Crystal record: SrHg2Ge2 (I4/mmm)

SrHg2Ge2 was modelled from SrZn2Al2 (I4/mmm) by replacing Zn by Hg, then replacing Al by In, then replacing In by Ge.

We optimised the atoms and lattice with plane-wave r2SCAN in our DFT code, keeping the symmetry. For comparison we relaxed it with the hybrid HSE06 (our DFT code), PBEsol (our DFT code) and the machine-learned potential PET-OMAD-S.

Computing times, on virtual CPUs of a shared AMD EPYC server
Method | k-points | One run
r2SCAN (our DFT code) | 8×8×8 | 39 s on 1 CPU
r2SCAN (VASP) | 8×8×8 | not given
PBEsol (our DFT code) | 8×8×8 | 27 s on 1 CPU
LAK (VASP) | 8×8×8 | not given
OFR2 (VASP) | 8×8×8 | not given
HSE06 (our DFT code) | 7×7×7 | 35 s on 6 CPUs
PET-OMAD-S | n/a | under 1 s on 1 CPU
One run is the wall time to compute the 5-atom cell from scratch, at fixed geometry with those k-points, plus any analysis of its bands, orbitals and charges, which differs between methods.

A machine-learned potential finds that this structure, once disturbed, distorts and gains at least 35 meV per atom. HSE06 tends to make a metal's bands too wide and its moments too large, so a GGA is often nearer to measurement. The density of states is a broadened average over interpolated bands, and can be 20% or more from the value at the Fermi level itself.

The crystal is tetragonal (I4/mmm). Its primitive cell in POSCAR format:
SrHg2Ge2
1.0
-2.2926 2.2926 5.8831
2.2926 2.2926 5.8831
0 4.5851 0
Ge Hg Sr
2 2 1
Direct
0.25 0.25 0.25
0.75 0.75 0.75
0.3832 0.3832 0.6168
0.6168 0.6168 0.3832
0 0 0

At 0 K, r2SCAN finds it unstable, with imaginary vibration at the zone centre (down to 41i cm⁻¹).

Method | Formation energy (eV/atom) | Volume per atom (Å³) | Density of states at E_F (states/eV per atom) | Highest phonon at Γ (cm⁻¹)
r2SCAN | −0.215 | 24.74 | 0.36 | 137
HSE06 | −0.211 | 24.76 | 0.25 | 139
PBEsol | −0.292 | 24.11 | 0.37 | n/a
PET-OMAD-S | −0.288 | 24.06 | n/a | 138

It has no band gap in r2SCAN. It has none in HSE06 either.